Relaxed structures: TaCuS2

In TaCuS2, one Ta atom in 8 was replaced by V, Zr or Hf. All runs used one cell of 32 atoms, in which the atoms and the lattice relaxed.

TaCuS2 (P63mc), relaxed in PBE (VASP):
{"group": "P6_3mc", "cell": {"a": 3.376, "c": 13.336}, "sites": [["Cu", "2b", "1/3", "2/3", 0.0357], ["S", "2b", "1/3", "2/3", 0.6341], ["S", "2b", "1/3", "2/3", 0.8699], ["Ta", "2b", "1/3", "2/3", 0.2543]]}

V substituting for Ta in TaCuS2 (P63mc), 1 in 8, relaxed in PBE (VASP):
{"group": "P3m1", "cell": {"a": 6.732, "c": 13.299}, "sites": [["Cu", "1a", 0, 0, 0.9642], ["Cu", "1b", "1/3", "2/3", 0.4642], ["Cu", "3d", 0.3301, 0.1651, 0.4665], ["Cu", "3d", 0.5059, 0.0118, 0.9628], ["S", "1a", 0, 0, 0.13], ["S", "1a", 0, 0, 0.3661], ["S", "1b", "1/3", "2/3", 0.63], ["S", "1b", "1/3", "2/3", 0.8661], ["S", "3d", 0.3253, 0.1626, 0.6325], ["S", "3d", 0.3258, 0.1629, 0.8629], ["S", "3d", 0.5003, 0.0005, 0.1294], ["S", "3d", 0.5003, 0.0007, 0.3667], ["Ta", "1b", "1/3", "2/3", 0.2455], ["Ta", "3d", 0.3336, 0.1668, 0.2459], ["Ta", "3d", 0.5004, 0.0008, 0.7456], ["V", "1a", 0, 0, 0.7449]]}

Zr substituting for Ta in TaCuS2 (P63mc), 1 in 8, relaxed in PBE (VASP):
{"group": "P3m1", "cell": {"a": 6.824, "c": 13.234}, "sites": [["Cu", "1a", 0, 0, 0.963], ["Cu", "1b", "1/3", "2/3", 0.4644], ["Cu", "3d", 0.3393, 0.1697, 0.4623], ["Cu", "3d", 0.5005, 0.0011, 0.9633], ["S", "1a", 0, 0, 0.1306], ["S", "1a", 0, 0, 0.3666], ["S", "1b", "1/3", "2/3", 0.6319], ["S", "1b", "1/3", "2/3", 0.8665], ["S", "3d", 0.001, 0.5005, 0.3653], ["S", "3d", 0.3364, 0.1682, 0.8682], ["S", "3d", 0.3428, 0.1714, 0.6287], ["S", "3d", 0.5001, 0.0001, 0.1306], ["Ta", "1b", "1/3", "2/3", 0.2458], ["Ta", "3d", 0.333, 0.1665, 0.2461], ["Ta", "3d", 0.5007, 0.0013, 0.7468], ["Zr", "1a", 0, 0, 0.7448]]}

Hf substituting for Ta in TaCuS2 (P63mc), 1 in 8, relaxed in PBE (VASP):
{"group": "P3m1", "cell": {"a": 6.814, "c": 13.237}, "sites": [["Cu", "1a", 0, 0, 0.9631], ["Cu", "1b", "1/3", "2/3", 0.4642], ["Cu", "3d", 0.339, 0.1695, 0.4628], ["Cu", "3d", 0.5012, 0.0024, 0.9632], ["Hf", "1a", 0, 0, 0.7446], ["S", "1a", 0, 0, 0.1305], ["S", "1a", 0, 0, 0.3667], ["S", "1b", "1/3", "2/3", 0.6316], ["S", "1b", "1/3", "2/3", 0.8671], ["S", "3d", 0.0009, 0.5004, 0.3655], ["S", "3d", 0.3348, 0.1674, 0.8673], ["S", "3d", 0.3403, 0.1701, 0.6293], ["S", "3d", 0.5002, 0.0003, 0.1304], ["Ta", "1b", "1/3", "2/3", 0.2457], ["Ta", "3d", 0, 0.5, 0.7469], ["Ta", "3d", 0.333, 0.1665, 0.2461]]}
